Orthorhombic Cd2Zn2SeTe3 from first principles

The starting structure is that of Cd4SeTe3 (Pmm2), with half of the Cd replaced by Zn in one ordered arrangement.

Method
PBE: plane-wave DFT (VASP), gave the structure
HSE06@PBE: hybrid DFT (GPAW), at the PBE geometry
PET-OMAD-S+D3(BJ): machine-learned potential, relaxed for itself
r2SCAN+rVV10: meta-GGA DFT (VASP), at the PBE geometry

Computing times, on virtual CPUs of a shared server
Method | k-points | One run
PBE (VASP) | 6×3×4 | not given
r2SCAN+rVV10 (VASP) | 6×3×4 | not given
HSE06@PBE (GPAW) | 4×2×3 | 4.3 min on 2 CPUs
PET-OMAD-S+D3(BJ) | n/a | under 1 s on 1 CPU
One run is the wall time to compute the 8-atom cell from scratch, at fixed geometry with those k-points, plus any analysis of its bands, orbitals and charges, which differs between methods.

Spin-orbit coupling is left out of the properties listed below, though the crystal holds Te.

Properties
Property | Method and value
Band gap (eV) | PBE gives 0.55, HSE06@PBE gives 1.27, r2SCAN+rVV10 gives 1.00
Formation energy (eV/atom) | PBE gives −0.489, PET-OMAD-S+D3(BJ) gives −0.335
Volume per atom (Å³) | PBE gives 31.14, PET-OMAD-S+D3(BJ) gives 28.40
Bulk modulus (GPa) | PBE gives 41, PET-OMAD-S+D3(BJ) gives 52
Harmonic-mean electron mass (m_e) | PBE gives 0.061
Harmonic-mean hole mass (m_e) | PBE gives 0.14
Shear modulus (GPa) | PBE gives 18, PET-OMAD-S+D3(BJ) gives 18

In PBE the gap is direct; the valence edge is mainly Te p; the conduction edge is mainly Zn s, Te s and Cd s.

Stability
At 0 K, PBE finds no imaginary vibration at the zone centre.

Structure
The crystal is orthorhombic (Pmm2). Its primitive cell in fractional coordinates:
a, b, c = 4.428, 8.901, 6.321 Å; α, β, γ = 90°, 90°, 90°
Zn 0 0 0.9792
Zn 0 0.5 0.006
Se 0.5 0 0.7721
Cd 0.5 0.7624 0.5092
Cd 0.5 0.2376 0.5092
Te 0 0.7561 0.2284
Te 0.5 0.5 0.7675
Te 0 0.2439 0.2284

Cd has 1 Se at 2.69 and 3 Te at 2.84 to 2.85 Å.